Computed properties of Ag2CuAsSe4 (Ama2)

Ag2CuAsSe4 was built from Ag2CuAsSe4 (I-4) by rearranging the As and Ag atoms into a pattern of space group Ama2.

Structure relaxed by PBEsol in the program VASP. Relaxed separately: the machine-learned potential PET-MAD-S 1.6.

Computing times, on virtual CPUs of a shared Intel Xeon server
Method | k-points | One run
PBEsol (VASP) | 5×5×4 | 3 min on 8 CPUs
r2SCAN (VASP) | 5×5×4 | 5.1 min on 12 CPUs
HSE06 (VASP) | 3×3×2 | 14 min on 16 CPUs
sX-LDA (VASP) | 3×3×2 | 23 min on 16 CPUs
PET-MAD-S 1.6 | n/a | under 1 s on 1 CPU
One run is the wall time to compute the 16-atom cell from scratch, at fixed geometry with those k-points, plus any analysis of its bands, orbitals and charges, which differs between methods.

The density of states is a broadened average over interpolated bands, and can be 20% or more from the value at the Fermi level itself.

Method | Formation energy (eV/atom) | Volume per atom (Å³) | Bulk modulus (GPa) | Density of states within 0.4 eV of E_F (states/eV per atom)
PBEsol | −0.006 | 23.23 | n/a | 0.52
PET-MAD-S 1.6 | −0.069 | 23.75 | 39 | n/a

It has no band gap in PBEsol, and the states at the Fermi level are mainly Se p and Ag d.

At 0 K, PET-MAD-S 1.6 finds no imaginary vibration in a supercell of 64 atoms. In PBEsol another ordering, of space group C2, lies 54 meV/atom lower.

Orthorhombic, Ama2 (No. 40), with a = 9.116 Å, b = 8.188 Å, c = 9.957 Å
Cu 4b (1/4, 0.228, 0.256)
As 4a (0, 0, 0.519)
Ag 4a (0, 0, 0.002), 4b (3/4, 0.243, 0.256)
Se 4b (1/4, 0.478, 0.127), 4b (1/4, 0.009, 0.108), 8c (0.016, 0.230, 0.366)